W2CoPt (I4/mmm)

The starting structure is a calculated one from the Alexandria database (agm003176589).

How was it computed?
Our DFT code relaxed the cell in r2SCAN, with our DFT code's soft PAW datasets, plane waves to 500 eV, Gaussian smearing of 0.1 eV. That geometry also served for the hybrid HSE06 (our DFT code) and the hybrid HSE03+SOC (our DFT code). A copy was also relaxed with PBEsol (our DFT code).

Computing times, on virtual CPUs of a shared AMD EPYC server
Method | k-points | One run
r2SCAN (our DFT code) | 14×14×14 | 63 s on 1 CPU
r2SCAN (VASP) | 14×14×14 | not given
PBEsol (our DFT code) | 14×14×14 | 39 s on 1 CPU
r2SCAN+rVV10 (our DFT code) | 14×14×14 | 28 s on 1 CPU
HSE06 (our DFT code) | 13×13×13 | 37 s on 12 CPUs
HSE03+SOC (our DFT code) | 13×13×13 | 3.4 min on 16 CPUs
PBEsol+DMFT (w2dynamics) | 10×10×10 | not given
One run is the wall time to compute the 4-atom cell from scratch, at fixed geometry with those k-points, plus any analysis of its bands, orbitals and charges, which differs between methods. DMFT's k-points and times are for primitive cells, which can have fewer atoms, and one run covers its bands and all the iterations of its loop.

The properties listed below are for a state with no moment on Co. The Fermi velocity is from interpolated bands, which at times puts it 10 to 20% too low. HSE06 tends to make a metal's bands too wide and its moments too large, so a GGA is often nearer to measurement. HSE03+SOC tends to make a metal's bands too wide and its moments too large, so a GGA is often nearer to measurement. HSE03 is the screened hybrid HSE with about the range that was first printed for it, which is shorter than HSE06's. The density of states is a broadened average over interpolated bands, and can be 20% or more from the value at the Fermi level itself.

Where are the atoms?
The crystal is tetragonal (I4/mmm). Its primitive cell in extended XYZ format, in Å:
4
Lattice="-1.8817 1.8817 3.9883 1.8817 -1.8817 3.9883 1.8817 1.8817 -3.9883" pbc="T T T"
Co 0 0 0
W 0 1.882 1.994
W 1.882 0 1.994
Pt 0 0 3.988

What is known of its stability?
At 0 K, PBEsol finds no imaginary vibration at the zone centre.

What does the calculation predict?
Property | Method and value
Formation energy (eV/atom) | r2SCAN gives −0.007, PBEsol gives −0.108
Volume per atom (Å³) | r2SCAN gives 14.12, PBEsol gives 13.95
Bulk modulus (GPa) | PBEsol gives 315
Density of states at E_F (states/eV per atom) | r2SCAN gives 0.66, HSE06 gives 0.47, PBEsol gives 0.77, HSE03+SOC gives 0.52
Shear modulus (GPa) | PBEsol gives 140
Highest phonon at Γ (cm⁻¹) | PBEsol gives 232
Mean Fermi velocity (10⁵ m/s) | r2SCAN gives 5.0, HSE06 gives 6.4, PBEsol gives 4.4, HSE03+SOC gives 5.7

It has no band gap in r2SCAN, and the states at the Fermi level are mainly W d and Co d. It has none in HSE06 or HSE03+SOC either. The force field EAM disagrees on the shear modulus, giving 33 GPa. Dynamical mean-field theory (PBEsol+DMFT in w2dynamics; U = 7.3 eV and J = 0.88 eV on Co d) describes the paramagnet at 600 K. Such results depend on U and J. The paramagnet is a Fermi liquid. It has a mass enhancement of 1.2 and no large unscreened d moment.